Relaxed structures: Ca2HfTiO6

Hydrostatic pressure was applied to Ca2HfTiO6. The atoms and the lattice relaxed at each pressure.

Ca2HfTiO6 (I4/m), at 1.5 GPa, relaxed in HSE06 (VASP):
{"group": "I4/m", "cell": {"a": 5.47, "c": 7.938}, "sites": [["Ca", "4d", 0, 0.5, 0.25], ["Hf", "2b", 0, 0, 0.5], ["O", "4e", 0, 0, 0.2438], ["O", "8h", 0.1781, 0.3083, 0], ["Ti", "2a", 0, 0, 0]]}

Ca2HfTiO6 (I4/m), at 1.5 GPa, relaxed in PBEsol (VASP):
{"group": "I4/m", "cell": {"a": 5.45, "c": 7.94}, "sites": [["Ca", "4d", 0, 0.5, 0.25], ["Hf", "2b", 0, 0, 0.5], ["O", "4e", 0, 0, 0.2439], ["O", "8h", 0.1745, 0.3122, 0], ["Ti", "2a", 0, 0, 0]]}

Ca2HfTiO6 (I4/m), at 1.5 GPa, relaxed in r2SCAN (VASP):
{"group": "I4/m", "cell": {"a": 5.474, "c": 7.965}, "sites": [["Ca", "4d", 0, 0.5, 0.25], ["Hf", "2b", 0, 0, 0.5], ["O", "4e", 0, 0, 0.2442], ["O", "8h", 0.1772, 0.31, 0], ["Ti", "2a", 0, 0, 0]]}

Ca2HfTiO6 (I4/m), at 3 GPa, relaxed in HSE06 (VASP):
{"group": "I4/m", "cell": {"a": 5.453, "c": 7.924}, "sites": [["Ca", "4d", 0, 0.5, 0.25], ["Hf", "2b", 0, 0, 0.5], ["O", "4e", 0, 0, 0.2438], ["O", "8h", 0.1774, 0.3089, 0], ["Ti", "2a", 0, 0, 0]]}

Ca2HfTiO6 (I4/m), at 3 GPa, relaxed in PBEsol (VASP):
{"group": "I4/m", "cell": {"a": 5.432, "c": 7.926}, "sites": [["Ca", "4d", 0, 0.5, 0.25], ["Hf", "2b", 0, 0, 0.5], ["O", "4e", 0, 0, 0.2439], ["O", "8h", 0.1737, 0.3129, 0], ["Ti", "2a", 0, 0, 0]]}

Ca2HfTiO6 (I4/m), at 3 GPa, relaxed in r2SCAN (VASP):
{"group": "I4/m", "cell": {"a": 5.457, "c": 7.951}, "sites": [["Ca", "4d", 0, 0.5, 0.25], ["Hf", "2b", 0, 0, 0.5], ["O", "4e", 0, 0, 0.2442], ["O", "8h", 0.1764, 0.3107, 0], ["Ti", "2a", 0, 0, 0]]}

Ca2HfTiO6 (I4/m), at 6 GPa, relaxed in HSE06 (VASP):
{"group": "I4/m", "cell": {"a": 5.421, "c": 7.898}, "sites": [["Ca", "4d", 0, 0.5, 0.25], ["Hf", "2b", 0, 0, 0.5], ["O", "4e", 0, 0, 0.2438], ["O", "8h", 0.1759, 0.3102, 0], ["Ti", "2a", 0, 0, 0]]}

Ca2HfTiO6 (I4/m), at 6 GPa, relaxed in PBEsol (VASP):
{"group": "I4/m", "cell": {"a": 5.398, "c": 7.9}, "sites": [["Ca", "4d", 0, 0.5, 0.25], ["Hf", "2b", 0, 0, 0.5], ["O", "4e", 0, 0, 0.244], ["O", "8h", 0.1721, 0.3142, 0], ["Ti", "2a", 0, 0, 0]]}

Ca2HfTiO6 (I4/m), at 6 GPa, relaxed in r2SCAN (VASP):
{"group": "I4/m", "cell": {"a": 5.425, "c": 7.925}, "sites": [["Ca", "4d", 0, 0.5, 0.25], ["Hf", "2b", 0, 0, 0.5], ["O", "4e", 0, 0, 0.2442], ["O", "8h", 0.1749, 0.3119, 0], ["Ti", "2a", 0, 0, 0]]}
